Relaxed structures: SnGe3Se2Te2

One point defect at a time was put into SnGe3Se2Te2: Ge vacancy (site 3 of 3); Te vacancy (next to 5 Ge and 1 Sn); F interstitial. The perfect cell has 32 atoms. Its lattice was held, and the atoms relaxed.

SnGe3Se2Te2 (P1), relaxed in PBEsol:
32
Lattice="-6.7891 -6.1848 -0.1678 -5.2838 2.0616 -7.3174 1.5053 -8.2464 -7.1497" pbc="T T T"
Se -5.617 -8.348 -13.694
Ge -7.346 -10.234 -12.742
Te -9.379 -8.307 -12.128
Te -2.59 -6.245 -11.961
Ge -4.54 -8.165 -10.952
Ge -4.54 -4.041 -10.952
Se -6.286 -10.354 -10.365
Se -6.286 -6.231 -10.365
Sn -8.12 -8.214 -9.166
Sn -8.12 -4.091 -9.166
Sn -1.331 -6.153 -8.998
Te -10.292 -6.233 -8.494
Te -3.503 -8.295 -8.326
Te -3.503 -4.171 -8.326
Ge -5.346 -10.24 -7.269
Ge -5.346 -6.117 -7.269
Ge -5.346 -1.994 -7.269
Ge 1.443 -8.179 -7.101
Se -7.122 -8.348 -6.544
Se -7.122 -4.225 -6.544
Se -0.333 -6.286 -6.377
Ge -8.851 -6.11 -5.592
Ge -2.062 -8.172 -5.424
Ge -2.062 -4.049 -5.424
Te -4.095 -6.245 -4.811
Te -4.095 -2.122 -4.811
Ge -6.045 -8.165 -3.802
Ge -6.045 -4.041 -3.802
Se -7.792 -6.231 -3.215
Se -1.003 -4.169 -3.048
Sn -2.836 -2.03 -1.848
Te -5.009 -4.171 -1.177

A neutral Ge vacancy (site 3 of 3) in SnGe3Se2Te2 (P1), 32-atom cell, relaxed in PBEsol:
31
Lattice="-6.7891 -6.1848 -0.1678 -5.2838 2.0616 -7.3174 1.5053 -8.2464 -7.1497" pbc="T T T"
Se -5.558 -8.221 -13.714
Ge -7.443 -10.359 -12.975
Te -9.396 -8.168 -12.119
Te -2.594 -6.146 -11.963
Ge -4.58 -8.367 -10.93
Ge -4.481 -4.221 -10.947
Se -6.295 -10.22 -10.26
Se -6.299 -6.124 -10.332
Sn -8.057 -8.343 -9.243
Sn -1.268 -6.218 -9.062
Sn -8.109 -4.128 -9.135
Te -10.259 -6.13 -8.466
Te -3.468 -8.189 -8.307
Te -3.466 -4.106 -8.305
Ge -5.317 -10.396 -7.373
Ge -5.341 -6.206 -7.264
Ge -5.391 -2.054 -7.255
Se -7.116 -3.989 -6.571
Se -7.118 -8.176 -6.525
Se -0.335 -6.072 -6.385
Ge -8.91 -6.371 -5.531
Ge -2.193 -8.167 -5.415
Ge -2.056 -4.19 -5.443
Te -4.094 -6.142 -4.797
Te -4.133 -2.068 -4.763
Ge -6.028 -8.279 -3.792
Se -7.852 -6.263 -3.113
Se -1.002 -4.066 -3.011
Sn -2.798 -2.059 -1.865
Te -4.987 -4.106 -1.117
Ge -0.012 -0.063 -0.041

A neutral Te vacancy (next to 5 Ge and 1 Sn) in SnGe3Se2Te2 (P1), 32-atom cell, spin-polarized, relaxed in PBEsol:
31
Lattice="-6.7891 -6.1848 -0.1678 -5.2838 2.0616 -7.3174 1.5053 -8.2464 -7.1497" pbc="T T T"
Se -5.663 -8.433 -13.664
Ge -3.701 -5.935 -13.417
Ge -7.352 -10.237 -12.725
Te -9.342 -8.259 -12.183
Ge -4.417 -4.315 -11.103
Ge -4.535 -8.057 -10.996
Se -6.168 -10.145 -10.407
Se -6.289 -6.139 -10.425
Sn -1.351 -6.188 -9.225
Sn -8.269 -8.135 -9.138
Sn -8.164 -4.114 -9.14
Te -3.458 -8.281 -8.377
Te -10.397 -6.113 -8.428
Te -3.456 -4.181 -8.433
Ge -5.284 -10.305 -7.33
Ge -5.364 -6.154 -7.297
Ge -5.37 -2.049 -7.289
Se -0.311 -6.305 -6.571
Se -7.071 -4.184 -6.566
Se -7.188 -8.117 -6.532
Ge -8.76 -6.243 -5.579
Ge -2.123 -8.179 -5.5
Ge -2.153 -4.126 -5.448
Te -4.083 -6.209 -4.842
Te -4.079 -2.112 -4.829
Ge -6.112 -4.029 -3.791
Ge -6.084 -8.29 -3.732
Se -7.775 -6.296 -3.217
Se -0.949 -4.236 -3.13
Sn -2.859 -2.17 -1.88
Te -5.117 -4.193 -1.12

A neutral F interstitial in SnGe3Se2Te2 (P1), 32-atom cell, relaxed in PBEsol:
33
Lattice="-6.7891 -6.1848 -0.1678 -5.2838 2.0616 -7.3174 1.5053 -8.2464 -7.1497" pbc="T T T"
Se -5.731 -8.18 -13.5
Ge -7.405 -10.21 -12.895
Te -9.52 -8.237 -11.944
Te -2.649 -6.158 -11.768
Ge -4.486 -8.199 -11.155
Ge -4.497 -4.222 -11.099
Se -6.265 -6.191 -10.111
Se -6.318 -10.295 -10.003
Sn -8.09 -8.249 -9.37
Sn -8.179 -4.118 -9.414
Sn -1.29 -6.208 -9.131
Te -10.411 -6.148 -8.396
Te -3.514 -8.262 -8.108
Te -3.507 -4.089 -8.084
Ge -5.268 -6.167 -7.629
Ge -5.332 -10.322 -7.513
Ge -5.37 -2.069 -7.503
Ge -8.011 -6.213 -6.904
Se -7.157 -8.649 -6.351
Se -7.129 -3.768 -6.331
Se -0.471 -6.24 -6.143
Ge -2.148 -8.235 -5.572
Ge -2.132 -4.238 -5.514
F -8.805 -6.197 -5.278
Te -4.312 -6.207 -4.705
Te -4.168 -2.056 -4.662
Ge -5.995 -3.991 -3.965
Ge -6.094 -8.295 -3.924
Se -7.781 -6.166 -2.666
Se -1.08 -4.151 -2.699
Sn -2.799 -2.056 -2.001
Te -4.934 -4.148 -0.931
Ge -6.845 -6.164 -0.3
